Relaxed structures: Mg2SiSe4

In Mg2SiSe4, a fraction x of the Se atoms was replaced by Te. Every composition used one cell of 7 atoms with 4 of these sites, and the atoms and the lattice relaxed.

Mg2SiSe4 (I-42m), relaxed in r2SCAN+D4 (our DFT code):
{"group": "I-42m", "cell": {"a": 6.128, "c": 9.922}, "sites": [["Mg", "4d", 0, 0.5, 0.25], ["Se", "8i", 0.2293, 0.2293, 0.8885], ["Si", "2a", 0, 0, 0]]}

Mg2SiSe4 (I-42m), relaxed in vdW-DF (SIESTA):
{"group": "I-42m", "cell": {"a": 6.243, "c": 10.301}, "sites": [["Mg", "4d", 0, 0.5, 0.25], ["Se", "8i", 0.2326, 0.2326, 0.8896], ["Si", "2a", 0, 0, 0]]}

Mg2SiTeSe3 (Cm), relaxed in PBEsol (our DFT code):
{"group": "Cm", "cell": {"a": 8.839, "b": 8.952, "c": 6.548, "beta": 130.46}, "sites": [["Mg", "4b", 0.0093, 0.2391, 0.5125], ["Se", "2a", 0.3753, 0.5, 0.2222], ["Se", "4b", 0.3859, 0.2742, 0.7773], ["Si", "2a", 0.4877, 0.5, 0.9917], ["Te", "2a", 0.3465, 0, 0.2066]]}

Mg2SiTe2Se2 (Fmm2), relaxed in PBEsol (our DFT code):
{"group": "Fmm2", "cell": {"a": 8.824, "b": 9.136, "c": 10.344}, "sites": [["Mg", "8b", 0.25, 0.25, 0.2396], ["Se", "8c", 0, 0.2224, 0.1113], ["Si", "4a", 0, 0, 0.0086], ["Te", "8d", 0.2495, 0, 0.3949]]}

Mg2SiTe2Se2 (Fmm2), relaxed in r2SCAN+D4 (our DFT code):
{"group": "Fmm2", "cell": {"a": 8.803, "b": 9.14, "c": 10.495}, "sites": [["Mg", "8b", 0.25, 0.25, 0.2397], ["Se", "8c", 0, 0.2194, 0.1139], ["Si", "4a", 0, 0, 0.0089], ["Te", "8d", 0.2478, 0, 0.892]]}

Mg2SiTe2Se2 (Fmm2), relaxed in vdW-DF (SIESTA):
{"group": "Fmm2", "cell": {"a": 8.959, "b": 9.295, "c": 10.935}, "sites": [["Mg", "8b", 0.25, 0.25, 0.2408], ["Se", "8c", 0, 0.2231, 0.1126], ["Si", "4a", 0, 0, 0.0079], ["Te", "8d", 0.2494, 0, 0.3927]]}

Mg2SiTe3Se (Cm), relaxed in PBEsol (our DFT code):
{"group": "Cm", "cell": {"a": 9.281, "b": 9.102, "c": 6.917, "beta": 130.63}, "sites": [["Mg", "4b", 0.0011, 0.2377, 0.5097], ["Se", "2a", 0.1181, 0, 0.7787], ["Si", "2a", 0.0047, 0, 0.9908], ["Te", "2a", 0.16, 0.5, 0.7835], ["Te", "4b", 0.1075, 0.244, 0.2138]]}

Mg2SiTe4 (I-42m), relaxed in vdW-DF (SIESTA):
{"group": "I-42m", "cell": {"a": 6.683, "c": 11.499}, "sites": [["Mg", "4d", 0, 0.5, 0.25], ["Si", "2a", 0, 0, 0], ["Te", "8i", 0.2406, 0.2406, 0.8908]]}
